Relaxed structures: NbMoTe4

The amount of Sb in strained NbMoTe4 was varied, by putting it in place of one Te atom (next to 3 Mo) in cells of 24 and 6 atoms. In each cell the atoms and the lattice normal to the strained plane relaxed.

NbMoTe4 (P-6m2), under +2.4% of biaxial strain in the (0001) plane, relaxed in rev-vdW-DF2 (Quantum ESPRESSO):
{"group": "P-6m2", "cell": {"a": 3.69, "c": 13.688}, "sites": [["Mo", "1f", "2/3", "1/3", 0.5], ["Nb", "1c", "1/3", "2/3", 0], ["Te", "2h", "1/3", "2/3", 0.3712], ["Te", "2i", "2/3", "1/3", 0.1339]]}

Sb substituting for Te (next to 3 Mo) in NbMoTe4 (P-6m2), under +2.4% of biaxial strain in the (0001) plane, 6.25% Sb, relaxed in rev-vdW-DF2 (Quantum ESPRESSO):
{"group": "P3m1", "cell": {"a": 7.38, "c": 13.619}, "sites": [["Mo", "1c", "2/3", "1/3", 0.5011], ["Mo", "3d", 0.1685, 0.337, 0.5003], ["Nb", "1a", 0, 0, 0.0007], ["Nb", "3d", 0.0173, 0.5087, 0.9991], ["Sb", "1a", 0, 0, 0.6284], ["Te", "1a", 0, 0, 0.3748], ["Te", "1c", "2/3", "1/3", 0.1267], ["Te", "1c", "2/3", "1/3", 0.8713], ["Te", "3d", 0.0001, 0.5001, 0.6296], ["Te", "3d", 0.1646, 0.3291, 0.8627], ["Te", "3d", 0.1661, 0.3322, 0.1362], ["Te", "3d", 0.5008, 0.0015, 0.3711]]}

Sb substituting for Te (next to 3 Mo) in NbMoTe4 (P-6m2), under +2.4% of biaxial strain in the (0001) plane, 25% Sb, relaxed in rev-vdW-DF2 (Quantum ESPRESSO):
6
Lattice="-1.8451 -3.1958 0 3.6902 0 0 0 0 13.5506" pbc="T T T"
Te 0 -2.131 1.81
Te 1.845 -1.065 5.051
Mo 0 -2.131 6.801
Sb 1.845 -1.065 8.558
Te 0 -2.131 11.679
Nb 1.845 -1.065 13.528
